Crystal record: Li2Ni2SbO6 (C2221)

The starting structure is Materials Project mp-1639439.

VASP relaxed the atoms and the lattice in PBE+U, with PBE PAW potentials (Li_sv, O, Ni_pv, Sb), a 520 eV cutoff, Gaussian smearing of 0.05 eV, U = 6.2 eV on Ni d and 5×5×2 k-points along the computed cell's own vectors. r2SCAN was run once at that geometry, with no U, from the same starting spins. The spins are collinear and spin–orbit coupling is left out, so no moment has an orbital part. An atom's moment is the part within a sphere round it, so the atoms' moments needn't add up to the cell's. In a test, such moments on V to Ni lay typically 0.2 to 0.4 μB from measured ordered moments. In a test, a search of spin orders like the one below ended with antiparallel spins for three in four known antiferromagnets, and with parallel ones for seven in eight ferromagnets.

Computing times, on virtual CPUs of a shared Intel Xeon server
Method | k-points | Work | Runs | Total CPU time
PBE+U (VASP) | 5×5×2 | 1 cell of 22 atoms, relaxed | 8 | 2.4 h
r2SCAN (VASP) | 5×5×2 | 1 cell of 22 atoms, fixed geometry | 1 | 50 min
A total includes any relaxation, mostly from another method's geometry, and further runs for band edges, spin states, other properties or references, whose cells and meshes can differ.

A machine-learned potential finds that the relaxed structure, once disturbed, distorts and gains about 9 meV per atom or more. The PBE+U formation energy is against the pure elements, each relaxed by the same method but with no U on Ni. It includes the fitted corrections of Wang et al. (2021) that the Materials Project uses: −0.687 eV for each O and −2.541 eV for each Ni. In a test on known compounds, such values lay typically 0.05 eV per atom from measured enthalpies, and over 0.18 in one case of ten. It doesn't show whether the crystal is stable against other compounds.

The crystal is orthorhombic, C2221 (No. 20), with a = 5.273 Å, b = 8.908 Å, c = 10.069 Å. These and the sites are of the conventional cell, and the computed one has 22 atoms.

Element | Site | Position | Spin moment in PBE+U (μB) | Spin moment in r2SCAN (μB)
Li | 4a | 0.3836, 0, 0 | 0.00 | 0.00
Li | 4a | 0.8845, 0, 0 | 0.00 | 0.00
O | 8c | 0.3586, 0.0857, 0.3568 | −0.03 | 0.03
O | 8c | 0.1490, 0.0733, 0.8644 | 0.08 | 0.14
O | 8c | 0.1683, 0.2714, 0.1512 | −0.04 | 0.03
Ni | 4b | 0, 0.4266, 1/4 | 1.21 | 0.92
Ni | 4b | 0, 0.0966, 1/4 | 1.75 | 1.62
Sb | 4b | 0, 0.2356, 3/4 | 0.00 | −0.01

Property | Method and value
Net spin moment of the 22-atom cell | PBE+U gives 6.00 μB, r2SCAN gives 6.00 μB
Formation energy | PBE+U gives −1.724 eV/atom
Volume | PBE+U gives 10.75 Å³ per atom

In PBE+U the state given has parallel spins, and a gap at the computed k-points. Its spins started with sizes of 3 μB on Ni. The crystal was first relaxed from a start with parallel spins, and two other patterns of signs were then tried at that geometry. The first state is the one given. The nearest other had antiparallel spins that cancel, and lay 1 meV per atom of Ni above it. So small a difference leaves the true order open. The relaxation kept the symmetry of the atoms and their starting spins. Any distortions of under 0.02 Å were then averaged out.